Orthorhombic Sc2TaMn from first principles

This crystal was modelled from Sc2TaFe (Imm2) by replacing Fe by Mn.

Structure relaxed by r2SCAN in a DFT program. Relaxed separately: PBEsol and the machine-learned potential PET-OMat-S.

Computing times, on virtual CPUs of a shared AMD EPYC server
Method | k-points | One run
r2SCAN | 12×12×12 | 2.1 min on 1 CPU
PBEsol | 12×12×12 | 85 s on 1 CPU
r2SCAN+rVV10 | 12×12×12 | 84 s on 1 CPU
PET-OMat-S | n/a | under 1 s on 1 CPU
PBEsol+DMFT (w2dynamics) | 12×12×12 | not given
One run is the wall time to compute the 4-atom cell from scratch, at fixed geometry with those k-points, plus any analysis of its bands, orbitals and charges, which differs between methods. DMFT's k-points and times are for primitive cells, which can have fewer atoms, and one run covers its bands and all the iterations of its loop.

The properties listed below are for a state with no moment on Mn. The formation energy's elemental references include antiferromagnetic fcc Mn. The Fermi velocity is from interpolated bands, which at times puts it 10 to 20% too low. The density of states is a broadened average over interpolated bands, and can be 20% or more from the value at the Fermi level itself.

The crystal is orthorhombic (Imm2). Its primitive cell in POSCAR format:
Sc2TaMn
1.0
-3.2309 0 0
0 4.8216 0
1.6155 -2.4108 -4.7437
Sc Mn Ta
2 1 1
Direct
0 0 0
0.7913 0.2913 0.5827
0.2715 0.7715 0.543
0.5862 0.5862 0.1725

Property | r2SCAN | PBEsol | PET-OMat-S
Formation energy (eV/atom) | 0.126 | 0.030 | 0.025
Volume per atom (Å³) | 18.47 | 17.89 | 18.65
Bulk modulus (GPa) | 107 | 108 | 97
Density of states at E_F (states/eV per atom) | 0.78 | 0.87 | n/a
Shear modulus (GPa) | 60 | 58 | 51
Debye temperature from elasticity (K) | 358 | 350 | 333
Highest phonon at Γ (cm⁻¹) | n/a | 273 | 271
Mean Fermi velocity (10⁵ m/s) | 3.0 | 2.7 | n/a

It has no band gap in r2SCAN, and the states at the Fermi level are mainly Sc d, Mn d and Ta d. Dynamical mean-field theory (PBEsol+DMFT in w2dynamics; U = 6 eV and J = 0.76 eV on Mn d) describes the paramagnet at 600 K. Such results depend on U and J. The paramagnet is a Fermi liquid. It has a mass enhancement of 1.1 and no large unscreened d moment.

At 0 K, PBEsol finds no imaginary vibration at the zone centre. In r2SCAN it is unstable against its elements.